Relaxed structures: AlBAs2

A uniaxial stress strained AlBAs2 along [001]. Positive strain is tensile. The atoms and the rest of the lattice relaxed, so that the only stress is the imposed one.

AlBAs2 (I212121), -1% uniaxial strain along [001], relaxed in r2SCAN (VASP):
{"group": "I2_12_12_1", "cell": {"a": 5.264, "b": 5.373, "c": 20.245}, "sites": [["Al", "4c", 0, 0.25, 0.4336], ["Al", "4c", 0, 0.25, 0.691], ["As", "4a", 0.1908, 0.5, 0.25], ["As", "4b", 0.25, 0.4677, 0], ["As", "8d", 0.236, 0.0465, 0.8743], ["B", "4c", 0, 0.25, 0.1854], ["B", "4c", 0, 0.25, 0.9398]]}

AlBAs2 (I212121), -1% uniaxial strain along [001], relaxed in PBEsol (VASP):
{"group": "I2_12_12_1", "cell": {"a": 5.26, "b": 5.378, "c": 20.117}, "sites": [["Al", "4c", 0, 0.25, 0.0674], ["Al", "4c", 0, 0.25, 0.808], ["As", "4a", 0.1855, 0, 0.25], ["As", "4b", 0.25, 0.033, 0.5], ["As", "8d", 0.2339, 0.4504, 0.6259], ["B", "4c", 0, 0.25, 0.3151], ["B", "4c", 0, 0.25, 0.5596]]}

AlBAs2 (I212121), -2% uniaxial strain along [001], relaxed in r2SCAN (VASP):
{"group": "I2_12_12_1", "cell": {"a": 5.281, "b": 5.386, "c": 20.04}, "sites": [["Al", "4c", 0, 0.25, 0.4334], ["Al", "4c", 0, 0.25, 0.6912], ["As", "4a", 0.1903, 0.5, 0.25], ["As", "4b", 0.25, 0.4677, 0], ["As", "8d", 0.2358, 0.0467, 0.8743], ["B", "4c", 0, 0.25, 0.1853], ["B", "4c", 0, 0.25, 0.9399]]}

AlBAs2 (I212121), -2% uniaxial strain along [001], relaxed in PBEsol (VASP):
{"group": "I2_12_12_1", "cell": {"a": 5.278, "b": 5.391, "c": 19.914}, "sites": [["Al", "4c", 0, 0.25, 0.4324], ["Al", "4c", 0, 0.25, 0.6922], ["As", "4a", 0.185, 0.5, 0.25], ["As", "4b", 0.25, 0.467, 0], ["As", "8d", 0.2336, 0.0499, 0.874], ["B", "4c", 0, 0.25, 0.1848], ["B", "4c", 0, 0.25, 0.9405]]}

AlBAs2 (I212121), -3% uniaxial strain along [001], relaxed in r2SCAN (VASP):
{"group": "I2_12_12_1", "cell": {"a": 5.298, "b": 5.4, "c": 19.836}, "sites": [["Al", "4c", 0, 0.25, 0.4333], ["Al", "4c", 0, 0.25, 0.6914], ["As", "4a", 0.1898, 0.5, 0.25], ["As", "4b", 0.25, 0.4676, 0], ["As", "8d", 0.2356, 0.047, 0.8742], ["B", "4c", 0, 0.25, 0.1852], ["B", "4c", 0, 0.25, 0.94]]}

AlBAs2 (I212121), -3% uniaxial strain along [001], relaxed in PBEsol (VASP):
{"group": "I2_12_12_1", "cell": {"a": 5.297, "b": 5.406, "c": 19.711}, "sites": [["Al", "4c", 0, 0.25, 0.0679], ["Al", "4c", 0, 0.25, 0.8075], ["As", "4a", 0.1844, 0, 0.25], ["As", "4b", 0.25, 0.033, 0.5], ["As", "8d", 0.2334, 0.4498, 0.6261], ["B", "4c", 0, 0.25, 0.3153], ["B", "4c", 0, 0.25, 0.5594]]}

AlBAs2 (I212121), -3% uniaxial strain along [001], other dimensions held, relaxed in r2SCAN (VASP):
{"group": "I2_12_12_1", "cell": {"a": 5.248, "b": 5.361, "c": 19.836}, "sites": [["Al", "4c", 0, 0.25, 0.0669], ["Al", "4c", 0, 0.25, 0.8085], ["As", "4a", 0.1892, 0, 0.25], ["As", "4b", 0.25, 0.0321, 0.5], ["As", "8d", 0.2352, 0.4527, 0.6258], ["B", "4c", 0, 0.25, 0.3149], ["B", "4c", 0, 0.25, 0.5599]]}

AlBAs2 (I212121), -3% uniaxial strain along [001], other dimensions held, relaxed in PBEsol (VASP):
{"group": "I2_12_12_1", "cell": {"a": 5.242, "b": 5.364, "c": 19.711}, "sites": [["Al", "4c", 0, 0.25, 0.0681], ["Al", "4c", 0, 0.25, 0.8074], ["As", "4a", 0.1837, 0, 0.25], ["As", "4b", 0.25, 0.0325, 0.5], ["As", "8d", 0.2327, 0.4496, 0.626], ["B", "4c", 0, 0.25, 0.3155], ["B", "4c", 0, 0.25, 0.5592]]}
